Crystal record: Al4AsSb3 (P-4m2)

Al4AsSb3 was modelled from Ga4AsSb3 (P-4m2; itself made from GaSb by substitution) by replacing Ga by Al.

Method
The geometry is from PBE (VASP, 520 eV cutoff) under symmetry constraints. Single-point runs followed with the hybrid HSE06 (VASP) and r2SCAN (GPAW). Values from the machine-learned potential PET-MAD-S 1.6 follow a separate relaxation.

Computing times, on virtual CPUs of a shared server
Method | k-points | One run
PBE (VASP) | 6×6×2 | not given
r2SCAN (GPAW) | 6×6×2 | 5.6 min on 4 CPUs
HSE06 (VASP) | 3×3×1 | not given
PET-MAD-S 1.6 | n/a | under 1 s on 1 CPU
One run is the wall time to compute the 8-atom cell from scratch, at fixed geometry with those k-points, plus any analysis of its bands, orbitals and charges, which differs between methods.

Structure
The crystal is tetragonal (P-4m2). Its primitive cell in POSCAR format:
Al4AsSb3
1.0
4.3236 0 0
0 4.3236 0
0 0 12.1901
Al As Sb
4 1 3
Direct
0.5 0 0.8701
0 0.5 0.1299
0.5 0 0.389
0 0.5 0.611
0.5 0.5 0.5
0.5 0.5 0
0 0 0.2595
0 0 0.7405

Properties
Property | Method and value
Band gap (eV) | PBE gives 0.87, HSE06 gives 1.59, r2SCAN gives 1.26
Formation energy (eV/atom) | PBE gives −0.223, PET-MAD-S 1.6 gives −0.327
Volume per atom (Å³) | PBE gives 28.48, PET-MAD-S 1.6 gives 27.81
Bulk modulus (GPa) | PBE gives 53, PET-MAD-S 1.6 gives 54
Harmonic-mean electron mass (m_e) | PBE gives 0.115, r2SCAN gives 0.180
Harmonic-mean hole mass (m_e) | PBE gives 0.17, r2SCAN gives 0.20
Shear modulus (GPa) | PBE gives 31, PET-MAD-S 1.6 gives 31
Highest TO phonon at Γ (cm⁻¹) | PBE gives 338, PET-MAD-S 1.6 gives 349

In PBE the gap is direct; the valence edge is mainly Sb p; the conduction edge is mainly Al s, Sb s and As s.

Stability
At 0 K, PBE finds no imaginary vibration at the zone centre.